Relaxed structures: SrMg6Ge2

In SrMg6Ge2, one Ge atom in 8 was replaced by Zn or As. All runs used one cell of 36 atoms, in which the atoms and the lattice relaxed.

SrMg6Ge2 (P4/mmm), relaxed in HSE03:
{"group": "P4/mmm", "cell": {"a": 4.493, "c": 10.398}, "sites": [["Ge", "2h", 0.5, 0.5, 0.1265], ["Mg", "1b", 0, 0, 0.5], ["Mg", "1d", 0.5, 0.5, 0.5], ["Mg", "4i", 0, 0.5, 0.2803], ["Sr", "1a", 0, 0, 0]]}

Zn substituting for Ge in SrMg6Ge2 (P4/mmm), 1 in 8, relaxed in r2SCAN:
{"group": "I4mm", "cell": {"a": 8.934, "c": 20.823}, "sites": [["Ge", "2a", 0, 0, 0.1912], ["Ge", "2a", 0, 0, 0.6867], ["Ge", "2a", 0, 0, 0.8141], ["Ge", "4b", 0, 0.5, 0.1869], ["Ge", "4b", 0, 0.5, 0.3123], ["Mg", "2a", 0, 0, 0.4996], ["Mg", "2a", 0, 0, 0.9993], ["Mg", "4b", 0, 0.5, 0.4998], ["Mg", "8c", 0.2495, 0.2495, 0.0002], ["Mg", "8d", 0, 0.2485, 0.1104], ["Mg", "8d", 0, 0.2491, 0.3904], ["Mg", "8d", 0, 0.2505, 0.6093], ["Mg", "8d", 0, 0.2507, 0.8904], ["Sr", "8c", 0.2472, 0.2472, 0.7493], ["Zn", "2a", 0, 0, 0.3111]]}

Zn substituting for Ge in SrMg6Ge2 (P4/mmm), 1 in 8, relaxed in PBEsol:
{"group": "I4mm", "cell": {"a": 8.892, "c": 20.758}, "sites": [["Ge", "2a", 0, 0, 0.1919], ["Ge", "2a", 0, 0, 0.6878], ["Ge", "2a", 0, 0, 0.8131], ["Ge", "4b", 0, 0.5, 0.1878], ["Ge", "4b", 0, 0.5, 0.3116], ["Mg", "2a", 0, 0, 0.4997], ["Mg", "2a", 0, 0, 0.9994], ["Mg", "4b", 0, 0.5, 0.4997], ["Mg", "8c", 0.2496, 0.2496, 0.0002], ["Mg", "8d", 0, 0.2485, 0.1105], ["Mg", "8d", 0, 0.2487, 0.3899], ["Mg", "8d", 0, 0.2504, 0.6095], ["Mg", "8d", 0, 0.2507, 0.8903], ["Sr", "8c", 0.2476, 0.2476, 0.7493], ["Zn", "2a", 0, 0, 0.3111]]}

Zn substituting for Ge in SrMg6Ge2 (P4/mmm), 1 in 8, relaxed in HSE06:
{"group": "I4mm", "cell": {"a": 8.96, "c": 20.922}, "sites": [["Ge", "2a", 0, 0, 0.1906], ["Ge", "2a", 0, 0, 0.6871], ["Ge", "2a", 0, 0, 0.8139], ["Ge", "4b", 0, 0.5, 0.1872], ["Ge", "4b", 0, 0.5, 0.3118], ["Mg", "2a", 0, 0, 0.4997], ["Mg", "2a", 0, 0, 0.9991], ["Mg", "4b", 0, 0.5, 0.4999], ["Mg", "8c", 0.2494, 0.2494, 0.0003], ["Mg", "8d", 0, 0.2487, 0.1106], ["Mg", "8d", 0, 0.2499, 0.3905], ["Mg", "8d", 0, 0.2504, 0.6096], ["Mg", "8d", 0, 0.251, 0.8901], ["Sr", "8c", 0.2469, 0.2469, 0.7491], ["Zn", "2a", 0, 0, 0.3108]]}

Zn substituting for Ge in SrMg6Ge2 (P4/mmm), 1 in 8, relaxed in HSE03:
{"group": "I4mm", "cell": {"a": 8.966, "c": 20.931}, "sites": [["Ge", "2a", 0, 0, 0.1906], ["Ge", "2a", 0, 0, 0.6871], ["Ge", "2a", 0, 0, 0.8139], ["Ge", "4b", 0, 0.5, 0.1872], ["Ge", "4b", 0, 0.5, 0.3118], ["Mg", "2a", 0, 0, 0.4997], ["Mg", "2a", 0, 0, 0.9992], ["Mg", "4b", 0, 0.5, 0.4999], ["Mg", "8c", 0.2494, 0.2494, 0.0003], ["Mg", "8d", 0, 0.2487, 0.1105], ["Mg", "8d", 0, 0.2498, 0.3906], ["Mg", "8d", 0, 0.2504, 0.6095], ["Mg", "8d", 0, 0.2509, 0.8902], ["Sr", "8c", 0.247, 0.247, 0.7492], ["Zn", "2a", 0, 0, 0.3109]]}

As substituting for Ge in SrMg6Ge2 (P4/mmm), 1 in 8, relaxed in r2SCAN:
{"group": "I4mm", "cell": {"a": 8.929, "c": 20.841}, "sites": [["As", "2a", 0, 0, 0.3141], ["Ge", "2a", 0, 0, 0.1819], ["Ge", "2a", 0, 0, 0.687], ["Ge", "2a", 0, 0, 0.8138], ["Ge", "4b", 0, 0.5, 0.1865], ["Ge", "4b", 0, 0.5, 0.3134], ["Mg", "2a", 0, 0, 0.0004], ["Mg", "2a", 0, 0, 0.5008], ["Mg", "4b", 0, 0.5, 0.0005], ["Mg", "8c", 0.2489, 0.2489, 0.4998], ["Mg", "8d", 0, 0.2495, 0.6098], ["Mg", "8d", 0, 0.2499, 0.8904], ["Mg", "8d", 0, 0.2511, 0.392], ["Mg", "8d", 0, 0.2521, 0.1088], ["Sr", "8c", 0.2499, 0.2499, 0.2495]]}

As substituting for Ge in SrMg6Ge2 (P4/mmm), 1 in 8, relaxed in PBEsol:
{"group": "I4mm", "cell": {"a": 8.879, "c": 20.802}, "sites": [["As", "2a", 0, 0, 0.3118], ["Ge", "2a", 0, 0, 0.1838], ["Ge", "2a", 0, 0, 0.688], ["Ge", "2a", 0, 0, 0.8125], ["Ge", "4b", 0, 0.5, 0.1878], ["Ge", "4b", 0, 0.5, 0.3123], ["Mg", "2a", 0, 0, 0.0003], ["Mg", "2a", 0, 0, 0.5006], ["Mg", "4b", 0, 0.5, 0.0005], ["Mg", "8c", 0.249, 0.249, 0.4998], ["Mg", "8d", 0, 0.2498, 0.6099], ["Mg", "8d", 0, 0.25, 0.8903], ["Mg", "8d", 0, 0.2507, 0.3917], ["Mg", "8d", 0, 0.252, 0.109], ["Sr", "8c", 0.2498, 0.2498, 0.2496]]}

As substituting for Ge in SrMg6Ge2 (P4/mmm), 1 in 8, relaxed in HSE06:
{"group": "I4mm", "cell": {"a": 8.955, "c": 20.889}, "sites": [["As", "2a", 0, 0, 0.3132], ["Ge", "2a", 0, 0, 0.1826], ["Ge", "2a", 0, 0, 0.6873], ["Ge", "2a", 0, 0, 0.8137], ["Ge", "4b", 0, 0.5, 0.1868], ["Ge", "4b", 0, 0.5, 0.3131], ["Mg", "2a", 0, 0, 0.0002], ["Mg", "2a", 0, 0, 0.5006], ["Mg", "4b", 0, 0.5, 0.0006], ["Mg", "8c", 0.2486, 0.2486, 0.4997], ["Mg", "8d", 0, 0.2494, 0.6102], ["Mg", "8d", 0, 0.25, 0.8902], ["Mg", "8d", 0, 0.2508, 0.3917], ["Mg", "8d", 0, 0.252, 0.1091], ["Sr", "8c", 0.2499, 0.2499, 0.7495]]}

As substituting for Ge in SrMg6Ge2 (P4/mmm), 1 in 8, relaxed in HSE03:
{"group": "I4mm", "cell": {"a": 8.962, "c": 20.899}, "sites": [["As", "2a", 0, 0, 0.3131], ["Ge", "2a", 0, 0, 0.1826], ["Ge", "2a", 0, 0, 0.6873], ["Ge", "2a", 0, 0, 0.8137], ["Ge", "4b", 0, 0.5, 0.1868], ["Ge", "4b", 0, 0.5, 0.3131], ["Mg", "2a", 0, 0, 0.0002], ["Mg", "2a", 0, 0, 0.5006], ["Mg", "4b", 0, 0.5, 0.0006], ["Mg", "8c", 0.2486, 0.2486, 0.4998], ["Mg", "8d", 0, 0.2495, 0.6101], ["Mg", "8d", 0, 0.25, 0.8903], ["Mg", "8d", 0, 0.2507, 0.3917], ["Mg", "8d", 0, 0.252, 0.109], ["Sr", "8c", 0.2499, 0.2499, 0.7495]]}
